Li3Sc (Immm)

Li3Sc was built from Sc (P63/mmc) by replacing 75% of the Sc by Li in an ordered pattern.

We optimised the atoms and lattice with plane-wave PBEsol in Quantum ESPRESSO, keeping the symmetry.

Computing times, on virtual CPUs of a shared server
Method | k-points | One run
PBEsol (Quantum ESPRESSO) | 17×17×17 | 1.9 min on 6 CPUs
One run is the wall time to compute the 4-atom cell from scratch, at fixed geometry with those k-points, plus any analysis of its bands, orbitals and charges, which differs between methods.

The plasma energy is the unscreened one, from the bands' slopes on the Fermi surface, which was sampled on a fine grid of its own, and not on the k-mesh. It is not the plasmon's energy, which is shifted by transitions between bands. Among metals that have been measured, Drude fits to optical data mostly come within 10% of such values for simple and noble metals. They are up to about 40% lower for transition metals and their compounds, and lower still for strongly correlated ones. The mean over directions is a root mean square. The product ρλ of resistivity and mean free path follows from the Fermi surface alone, which was sampled on a fine grid of its own, and not on the k-mesh. It assumes one mean free path λ for all electrons, and gives neither ρ nor λ by itself. The smaller it is, the less resistivity a thin film's or wire's surfaces add. As a guide to real films it is rough: among metals that have been measured, fits to resistivity against thickness match it for some, and are larger for most, at times tenfold. The mean over directions is a harmonic one. The k-mesh alone changes the proportions of a cell here by 0.9%, so axial ratios and single lattice constants are uncertain by about that much.

Property | PBEsol
Formation energy (eV/atom) | 0.189
Volume per atom (Å³) | 20.21
Drude plasma energy (mean over directions), in eV | 2.81
Resistivity times mean free path, ρλ (mean over directions), in 10⁻¹⁶ Ω m² | 17.4

It has no band gap in PBEsol, and the states at the Fermi level are mainly Sc d and Li p.

In PBEsol it is unstable against its elements.

The crystal is orthorhombic (Immm). Its primitive cell in POSCAR format:
Li3Sc
1.0
-3.1406 0 0
0 5.1742 0
1.5703 -2.5871 -4.9741
Li Sc
3 1
Direct
0.855 0.105 0.71
0.395 0.645 0.79
0.125 0.875 0.25
0.625 0.375 0.25